Relaxed structures: Ba2SiS4

In Ba2SiS4, a fraction x of the Si atoms was replaced by Sn. Every composition used one cell of 14 atoms with 2 of these sites, and the atoms and the lattice relaxed.

Ba2SiS4 (P21/m), relaxed in MS1 (VASP):
{"group": "P2_1/m", "cell": {"a": 6.767, "b": 6.823, "c": 8.962, "beta": 108.13}, "sites": [["Ba", "2e", 0.2113, 0.25, 0.04], ["Ba", "2e", 0.2849, 0.25, 0.5714], ["S", "2e", 0.3514, 0.75, 0.0349], ["S", "2e", 0.4133, 0.75, 0.6498], ["S", "4f", 0.0068, 0.5038, 0.7282], ["Si", "2e", 0.2068, 0.75, 0.7873]]}

Ba2SiS4 (P21/m), relaxed in r2SCAN+SOC (our DFT code):
{"group": "P2_1/m", "cell": {"a": 6.679, "b": 6.777, "c": 8.932, "beta": 108.83}, "sites": [["Ba", "2e", 0.2085, 0.25, 0.0391], ["Ba", "2e", 0.2945, 0.25, 0.5778], ["S", "2e", 0.3503, 0.75, 0.036], ["S", "2e", 0.4111, 0.75, 0.6487], ["S", "4f", 0.0006, 0.0014, 0.275], ["Si", "2e", 0.2015, 0.75, 0.7851]]}

Ba4SnSiS8 (Pm), relaxed in PBEsol (our DFT code):
{"group": "Pm", "cell": {"a": 6.793, "b": 6.778, "c": 8.789, "beta": 108.96}, "sites": [["Ba", "1a", 0.2119, 0, 0.043], ["Ba", "1a", 0.2777, 0, 0.5761], ["Ba", "1b", 0.7174, 0.5, 0.4306], ["Ba", "1b", 0.787, 0.5, 0.9522], ["S", "1a", 0.5679, 0, 0.3732], ["S", "1a", 0.6182, 0, 0.924], ["S", "1b", 0.3704, 0.5, 0.0447], ["S", "1b", 0.407, 0.5, 0.6429], ["S", "2c", 0.0061, 0.2535, 0.7325], ["S", "2c", 0.0168, 0.2708, 0.2746], ["Si", "1b", 0.2124, 0.5, 0.7906], ["Sn", "1a", 0.7842, 0, 0.2083]]}

Ba4SnSiS8 (Pm), relaxed in MS1 (VASP):
{"group": "Pm", "cell": {"a": 6.998, "b": 6.965, "c": 8.909, "beta": 108.35}, "sites": [["Ba", "1a", 0.2139, 0, 0.0438], ["Ba", "1a", 0.2732, 0, 0.5729], ["Ba", "1b", 0.7273, 0.5, 0.4365], ["Ba", "1b", 0.7843, 0.5, 0.9515], ["S", "1a", 0.5669, 0, 0.3698], ["S", "1a", 0.613, 0, 0.9255], ["S", "1b", 0.3733, 0.5, 0.0413], ["S", "1b", 0.4077, 0.5, 0.647], ["S", "2c", 0.0035, 0.2634, 0.2694], ["S", "2c", 0.0189, 0.2606, 0.7375], ["Si", "1b", 0.2193, 0.5, 0.7939], ["Sn", "1a", 0.7765, 0, 0.2041]]}

Ba4SnSiS8 (Pm), relaxed in r2SCAN+SOC (our DFT code):
{"group": "Pm", "cell": {"a": 6.905, "b": 6.913, "c": 8.908, "beta": 108.81}, "sites": [["Ba", "1a", 0.2107, 0, 0.0418], ["Ba", "1a", 0.279, 0, 0.5762], ["Ba", "1b", 0.718, 0.5, 0.4317], ["Ba", "1b", 0.7877, 0.5, 0.9529], ["S", "1a", 0.5676, 0, 0.3695], ["S", "1a", 0.6191, 0, 0.9277], ["S", "1b", 0.3696, 0.5, 0.041], ["S", "1b", 0.4072, 0.5, 0.6466], ["S", "2c", 0.0103, 0.2659, 0.273], ["S", "2c", 0.012, 0.2579, 0.7338], ["Si", "1b", 0.2142, 0.5, 0.7912], ["Sn", "1a", 0.7825, 0, 0.2078]]}

Ba2SnS4 (P21/m), relaxed in PBEsol (our DFT code):
{"group": "P2_1/m", "cell": {"a": 7.074, "b": 6.866, "c": 8.694, "beta": 108.57}, "sites": [["Ba", "2e", 0.2199, 0.25, 0.0544], ["Ba", "2e", 0.267, 0.25, 0.5667], ["S", "2e", 0.4106, 0.75, 0.0826], ["S", "2e", 0.4241, 0.75, 0.6212], ["S", "4f", 0.0031, 0.5142, 0.2635], ["Sn", "2e", 0.2282, 0.75, 0.7992]]}

Ba2SnS4 (P21/m), relaxed in MS1 (VASP):
{"group": "P2_1/m", "cell": {"a": 7.232, "b": 7.096, "c": 8.832, "beta": 108.3}, "sites": [["Ba", "2e", 0.2184, 0.25, 0.0528], ["Ba", "2e", 0.2654, 0.25, 0.5661], ["S", "2e", 0.4115, 0.75, 0.0791], ["S", "2e", 0.4275, 0.75, 0.6268], ["S", "4f", 0.0065, 0.0069, 0.7392], ["Sn", "2e", 0.2326, 0.75, 0.801]]}

Ba2SnS4 (P21/m), relaxed in r2SCAN+SOC (our DFT code):
{"group": "P2_1/m", "cell": {"a": 7.172, "b": 7.017, "c": 8.823, "beta": 108.53}, "sites": [["Ba", "2e", 0.2173, 0.25, 0.0524], ["Ba", "2e", 0.2691, 0.25, 0.5674], ["S", "2e", 0.4076, 0.75, 0.0781], ["S", "2e", 0.4258, 0.75, 0.6259], ["S", "4f", 0.0024, 0.0093, 0.7371], ["Sn", "2e", 0.2294, 0.75, 0.7989]]}
